Relaxed structures: BiAlO3

The crystal structure of BiAlO3 was changed from R3c to P4mm, R-3m or R3m. The composition was held, and the atoms and the lattice relaxed within each structure's symmetry.

BiAlO3 (R3c), relaxed in PBE+D3(BJ) (VASP) (doubtful):
{"group": "R3c", "cell": {"a": 5.378, "c": 13.274}, "sites": [["Al", "6a", 0, 0, 0.2827], ["Bi", "6a", 0, 0, 0.0118], ["O", "18b", 0.0096, 0.4583, 0.0429]]}

BiAlO3 (P4mm), relaxed in PBE+D3(BJ) (VASP):
{"group": "P4mm", "cell": {"a": 3.64, "c": 4.455}, "sites": [["Al", "1a", 0, 0, 0.4605], ["Bi", "1b", 0.5, 0.5, 0.0186], ["O", "1a", 0, 0, 0.861], ["O", "2c", 0, 0.5, 0.3509]]}

BiAlO3 (Pm-3m), unstable to distortion according to a learned potential, relaxed in PBE+D3(BJ) (VASP):
{"group": "Pm-3m", "cell": {"a": 3.766}, "sites": [["Al", "1b", 0.5, 0.5, 0.5], ["Bi", "1a", 0, 0, 0], ["O", "3c", 0, 0.5, 0.5]]}

BiAlO3 (R3m), unstable to distortion according to a learned potential, relaxed in PBE+D3(BJ) (VASP):
{"group": "R3m", "cell": {"a": 5.371, "c": 6.715}, "sites": [["Al", "3a", 0, 0, 0.9488], ["Bi", "3a", 0, 0, 0.5015], ["O", "9b", 0.0103, 0.5052, 0.4256]]}

BiAlO3 (R3m), unstable to distortion according to a learned potential, relaxed in LDA (SIESTA):
{"group": "R3m", "cell": {"a": 5.295, "c": 6.577}, "sites": [["Al", "3a", 0, 0, 0.9476], ["Bi", "3a", 0, 0, 0.4861], ["O", "9b", 0.0083, 0.5041, 0.4312]]}
